Relaxed structures: Zr2Pt3S5Se5

In Zr2Pt3S5Se5, one Se atom in 15 (site 5 of 5) was replaced by As, Te or I. All runs used one cell of 45 atoms, in which the atoms and the lattice relaxed.

Zr2Pt3S5Se5 (P3m1), relaxed in HSE06+D3(BJ):
{"group": "P3m1", "cell": {"a": 3.631, "c": 26.652}, "sites": [["Pt", "1a", 0, 0, 0.2035], ["Pt", "1a", 0, 0, 0.6059], ["Pt", "1a", 0, 0, 0.7963], ["S", "1b", "1/3", "2/3", 0.346], ["S", "1c", "2/3", "1/3", 0.0535], ["S", "1c", "2/3", "1/3", 0.2475], ["S", "1c", "2/3", "1/3", 0.4541], ["S", "1c", "2/3", "1/3", 0.8405], ["Se", "1b", "1/3", "2/3", 0.1549], ["Se", "1b", "1/3", "2/3", 0.5562], ["Se", "1b", "1/3", "2/3", 0.748], ["Se", "1b", "1/3", "2/3", 0.9388], ["Se", "1c", "2/3", "1/3", 0.6549], ["Zr", "1a", 0, 0, 0.3998], ["Zr", "1a", 0, 0, 0]]}

As substituting for Se (site 5 of 5) in Zr2Pt3S5Se5 (P3m1), 1 in 15, relaxed in r2SCAN+D3(BJ):
{"group": "P31m", "cell": {"a": 6.358, "c": 27.364}, "sites": [["As", "1a", 0, 0, 0.9366], ["Pt", "3c", 0, 0.3332, 0.8022], ["Pt", "3c", 0, 0.3333, 0.607], ["Pt", "3c", 0, 0.3333, 0.1999], ["S", "1a", 0, 0, 0.3462], ["S", "2b", "1/3", "2/3", 0.3462], ["S", "3c", 0, 0.6653, 0.0498], ["S", "3c", 0, 0.6667, 0.2432], ["S", "3c", 0, 0.6667, 0.4517], ["S", "3c", 0, 0.6695, 0.8457], ["Se", "1a", 0, 0, 0.1523], ["Se", "1a", 0, 0, 0.5583], ["Se", "1a", 0, 0, 0.7543], ["Se", "2b", "1/3", "2/3", 0.1523], ["Se", "2b", "1/3", "2/3", 0.5583], ["Se", "2b", "1/3", "2/3", 0.7547], ["Se", "2b", "1/3", "2/3", 0.938], ["Se", "3c", 0, 0.6668, 0.6552], ["Zr", "3c", 0, 0.3288, 0.9976], ["Zr", "3c", 0, 0.3333, 0.3986]]}

As substituting for Se (site 5 of 5) in Zr2Pt3S5Se5 (P3m1), 1 in 15, relaxed in rVV10:
{"group": "P31m", "cell": {"a": 6.47, "c": 27.373}, "sites": [["As", "1a", 0, 0, 0.9369], ["Pt", "3c", 0, 0.3331, 0.8009], ["Pt", "3c", 0, 0.3333, 0.6059], ["Pt", "3c", 0, 0.3333, 0.2012], ["S", "1a", 0, 0, 0.3463], ["S", "2b", "1/3", "2/3", 0.3463], ["S", "3c", 0, 0.6651, 0.0513], ["S", "3c", 0, 0.6667, 0.2454], ["S", "3c", 0, 0.6667, 0.4521], ["S", "3c", 0, 0.6696, 0.8455], ["Se", "1a", 0, 0, 0.1524], ["Se", "1a", 0, 0, 0.5559], ["Se", "1a", 0, 0, 0.7517], ["Se", "2b", "1/3", "2/3", 0.1524], ["Se", "2b", "1/3", "2/3", 0.556], ["Se", "2b", "1/3", "2/3", 0.7523], ["Se", "2b", "1/3", "2/3", 0.9385], ["Se", "3c", 0, 0.6668, 0.6554], ["Zr", "3c", 0, 0.3284, 0.9989], ["Zr", "3c", 0, 0.3333, 0.3987]]}

Te substituting for Se (site 5 of 5) in Zr2Pt3S5Se5 (P3m1), 1 in 15, relaxed in r2SCAN+D3(BJ):
{"group": "P31m", "cell": {"a": 6.364, "c": 28.027}, "sites": [["Pt", "3c", 0, 0.3331, 0.7961], ["Pt", "3c", 0, 0.3333, 0.6028], ["Pt", "3c", 0, 0.3333, 0.2049], ["S", "1a", 0, 0, 0.3479], ["S", "2b", "1/3", "2/3", 0.3479], ["S", "3c", 0, 0.6649, 0.8385], ["S", "3c", 0, 0.6667, 0.4508], ["S", "3c", 0, 0.6667, 0.2471], ["S", "3c", 0, 0.67, 0.0541], ["Se", "1a", 0, 0, 0.1585], ["Se", "1a", 0, 0, 0.5553], ["Se", "1a", 0, 0, 0.7494], ["Se", "2b", "1/3", "2/3", 0.1584], ["Se", "2b", "1/3", "2/3", 0.5553], ["Se", "2b", "1/3", "2/3", 0.7498], ["Se", "2b", "1/3", "2/3", 0.945], ["Se", "3c", 0, 0.6666, 0.6499], ["Te", "1a", 0, 0, 0.9351], ["Zr", "3c", 0, 0.3333, 0.399], ["Zr", "3c", 0, 0.3372, 0.0038]]}

Te substituting for Se (site 5 of 5) in Zr2Pt3S5Se5 (P3m1), 1 in 15, relaxed in rVV10:
{"group": "P31m", "cell": {"a": 6.477, "c": 27.843}, "sites": [["Pt", "3c", 0, 0.3331, 0.7956], ["Pt", "3c", 0, 0.3333, 0.603], ["Pt", "3c", 0, 0.3333, 0.2052], ["S", "1a", 0, 0, 0.3478], ["S", "2b", "1/3", "2/3", 0.3478], ["S", "3c", 0, 0.6648, 0.8393], ["S", "3c", 0, 0.6667, 0.4518], ["S", "3c", 0, 0.6667, 0.2485], ["S", "3c", 0, 0.6703, 0.0545], ["Se", "1a", 0, 0, 0.1573], ["Se", "1a", 0, 0, 0.5539], ["Se", "1a", 0, 0, 0.7473], ["Se", "2b", "1/3", "2/3", 0.1573], ["Se", "2b", "1/3", "2/3", 0.554], ["Se", "2b", "1/3", "2/3", 0.7479], ["Se", "2b", "1/3", "2/3", 0.9437], ["Se", "3c", 0, 0.6666, 0.6517], ["Te", "1a", 0, 0, 0.9338], ["Zr", "3c", 0, 0.3333, 0.3994], ["Zr", "3c", 0, 0.3378, 0.0038]]}

Te substituting for Se (site 5 of 5) in Zr2Pt3S5Se5 (P3m1), 1 in 15, relaxed in HSE06+D3(BJ):
{"group": "P31m", "cell": {"a": 6.3, "c": 26.712}, "sites": [["Pt", "3c", 0, 0.333, 0.7944], ["Pt", "3c", 0, 0.3333, 0.6054], ["Pt", "3c", 0, 0.3333, 0.2045], ["S", "1a", 0, 0, 0.3467], ["S", "2b", "1/3", "2/3", 0.3467], ["S", "3c", 0, 0.6642, 0.8384], ["S", "3c", 0, 0.6666, 0.4543], ["S", "3c", 0, 0.6667, 0.2482], ["S", "3c", 0, 0.67, 0.0551], ["Se", "1a", 0, 0, 0.1562], ["Se", "1a", 0, 0, 0.5559], ["Se", "1a", 0, 0, 0.746], ["Se", "2b", "1/3", "2/3", 0.1562], ["Se", "2b", "1/3", "2/3", 0.556], ["Se", "2b", "1/3", "2/3", 0.7465], ["Se", "2b", "1/3", "2/3", 0.9408], ["Se", "3c", 0, 0.6664, 0.6542], ["Te", "1a", 0, 0, 0.9311], ["Zr", "3c", 0, 0.3333, 0.4002], ["Zr", "3c", 0, 0.3371, 0.0023]]}

I substituting for Se (site 5 of 5) in Zr2Pt3S5Se5 (P3m1), 1 in 15, relaxed in r2SCAN+D3(BJ):
{"group": "P31m", "cell": {"a": 6.355, "c": 28.205}, "sites": [["I", "1a", 0, 0, 0.9365], ["Pt", "3c", 0, 0.3331, 0.7938], ["Pt", "3c", 0, 0.3333, 0.6013], ["Pt", "3c", 0, 0.3333, 0.2062], ["S", "1a", 0, 0, 0.3484], ["S", "2b", "1/3", "2/3", 0.3484], ["S", "3c", 0, 0.6648, 0.8361], ["S", "3c", 0, 0.6667, 0.4509], ["S", "3c", 0, 0.6667, 0.2482], ["S", "3c", 0, 0.6755, 0.0563], ["Se", "1a", 0, 0, 0.16], ["Se", "1a", 0, 0, 0.5541], ["Se", "1a", 0, 0, 0.7476], ["Se", "2b", "1/3", "2/3", 0.1599], ["Se", "2b", "1/3", "2/3", 0.5541], ["Se", "2b", "1/3", "2/3", 0.7476], ["Se", "2b", "1/3", "2/3", 0.9465], ["Se", "3c", 0, 0.6666, 0.6483], ["Zr", "3c", 0, 0.3333, 0.3993], ["Zr", "3c", 0, 0.3512, 0.0064]]}

I substituting for Se (site 5 of 5) in Zr2Pt3S5Se5 (P3m1), 1 in 15, relaxed in rVV10:
{"group": "P31m", "cell": {"a": 6.47, "c": 28.018}, "sites": [["I", "1a", 0, 0, 0.9354], ["Pt", "3c", 0, 0.3331, 0.7938], ["Pt", "3c", 0, 0.3334, 0.6017], ["Pt", "3c", 0, 0.3334, 0.2064], ["S", "1a", 0, 0, 0.3482], ["S", "2b", "1/3", "2/3", 0.3482], ["S", "3c", 0, 0.6642, 0.8373], ["S", "3c", 0, 0.6667, 0.2495], ["S", "3c", 0, 0.6667, 0.4517], ["S", "3c", 0, 0.6768, 0.0563], ["Se", "1a", 0, 0, 0.1587], ["Se", "1a", 0, 0, 0.5529], ["Se", "1a", 0, 0, 0.7461], ["Se", "2b", "1/3", "2/3", 0.1586], ["Se", "2b", "1/3", "2/3", 0.5529], ["Se", "2b", "1/3", "2/3", 0.7462], ["Se", "2b", "1/3", "2/3", 0.9449], ["Se", "3c", 0, 0.6666, 0.6501], ["Zr", "3c", 0, 0.3333, 0.3995], ["Zr", "3c", 0, 0.3535, 0.0061]]}

I substituting for Se (site 5 of 5) in Zr2Pt3S5Se5 (P3m1), 1 in 15, relaxed in r2SCAN+rVV10:
{"group": "P31m", "cell": {"a": 6.359, "c": 28.324}, "sites": [["I", "1a", 0, 0, 0.9369], ["Pt", "3c", 0, 0.3331, 0.7941], ["Pt", "3c", 0, 0.3333, 0.6011], ["Pt", "3c", 0, 0.3333, 0.2061], ["S", "1a", 0, 0, 0.3483], ["S", "2b", "1/3", "2/3", 0.3483], ["S", "3c", 0, 0.6649, 0.8363], ["S", "3c", 0, 0.6667, 0.248], ["S", "3c", 0, 0.6667, 0.4506], ["S", "3c", 0, 0.6757, 0.0564], ["Se", "1a", 0, 0, 0.16], ["Se", "1a", 0, 0, 0.554], ["Se", "1a", 0, 0, 0.748], ["Se", "2b", "1/3", "2/3", 0.1599], ["Se", "2b", "1/3", "2/3", 0.554], ["Se", "2b", "1/3", "2/3", 0.7481], ["Se", "2b", "1/3", "2/3", 0.9469], ["Se", "3c", 0, 0.6666, 0.6479], ["Zr", "3c", 0, 0.3333, 0.3991], ["Zr", "3c", 0, 0.3514, 0.0066]]}
